CoAgSn8 (C222)

This crystal was built from CoAuSn8 (C2; itself made from AuSn4 by substitution) by replacing Au by Ag.

VASP relaxed the cell in PBEsol, with PBE PAW potentials (Co, Ag, Sn_d), a 500 eV cutoff, Gaussian smearing of 0.1 eV. A copy was also relaxed with the machine-learned potential SevenNet-l3i5 and r2SCAN (VASP).

Computing times, on virtual CPUs of a shared server
Method | k-points | One run
PBEsol (VASP) | 6×6×5 | 1.9 min on 4 CPUs
r2SCAN (VASP) | 6×6×5 | 3.5 min on 8 CPUs
SevenNet-l3i5 | n/a | under 1 s on 1 CPU
One run is the wall time to compute the 10-atom cell from scratch, at fixed geometry with those k-points, plus any analysis of its bands, orbitals and charges, which differs between methods.

The density of states is a broadened average over interpolated bands, and can be 20% or more from the value at the Fermi level itself. The properties listed below are for a state with no moment on Co.

The crystal is orthorhombic, C222 (No. 21), with a = 6.421 Å, b = 11.350 Å, c = 6.392 Å. Its sites are Co 2c (0, 1/2, 1/2); Sn 8l (0.348, 0.1279, 0.184), 8l (0.183, 0.1224, 0.656); Ag 2a (0, 0, 0).

At 0 K, local-orbital PBE in the program SIESTA finds no imaginary vibration at the zone centre.

Formation energy (eV/atom): PBEsol gives −0.075, SevenNet-l3i5 gives −0.053, r2SCAN gives 0.099
Volume per atom (Å³): PBEsol gives 23.29, SevenNet-l3i5 gives 24.85, r2SCAN gives 23.85
Bulk modulus (GPa): SevenNet-l3i5 gives 47
Density of states at E_F (states/eV per atom): PBEsol gives 0.39, r2SCAN gives 0.37
Highest phonon at Γ (cm⁻¹): SevenNet-l3i5 gives 150

It has no band gap in PBEsol, and the states at the Fermi level are mainly Sn p and Co d.